Crystal record: Pd2NiTe6 (C2/m)

The starting structure is a calculated one from the Alexandria database (agm005690024).

The geometry is from r2SCAN (VASP, 450 eV cutoff) under symmetry constraints. Values from PBEsol (GPAW) follow a separate relaxation.

Computing times, on virtual CPUs of a shared Intel Xeon server
Method | k-points | One run
r2SCAN (VASP) | 9×9×3 | not given
r2SCAN (GPAW) | 9×9×3 | 17 min on 8 CPUs
PBEsol (GPAW) | 9×9×3 | 3.8 min on 8 CPUs
r2SCAN-L (VASP) | 9×9×3 | not given
One run is the wall time to compute the 9-atom cell from scratch, at fixed geometry with those k-points, plus any analysis of its bands, orbitals and charges, which differs between methods.

The properties listed below are for a state with no moment on Ni. The density of states is a broadened average over interpolated bands, and can be 20% or more from the value at the Fermi level itself.

The crystal is monoclinic (C2/m). Its primitive cell in extended XYZ format, in Å:
9
Lattice="5.8945 -1.9978 -0.1713 5.8945 1.9978 -0.1713 -6.0253 0 10.3989" pbc="T T T"
Ni 0 0 0
Pd -0.099 0 6.855
Pd 5.863 0 3.202
Te -1.446 0 4.534
Te 7.21 0 5.523
Te 1.341 0 2.175
Te 4.423 0 7.882
Te 4.57 0 0.861
Te 1.193 0 9.196

Formation energy (eV/atom): r2SCAN gives −0.269, PBEsol gives −0.268
Volume per atom (Å³): r2SCAN gives 26.75, PBEsol gives 25.09
Density of states at E_F (states/eV per atom): r2SCAN gives 0.44, PBEsol gives 0.52

It has no band gap in r2SCAN, and the states at the Fermi level are mainly Te p and Pd d. The machine-learned potential SevenNet-0 has no result, as it relaxes the parent to another structure.

At 0 K, PBEsol in the program VASP finds no imaginary vibration at the zone centre.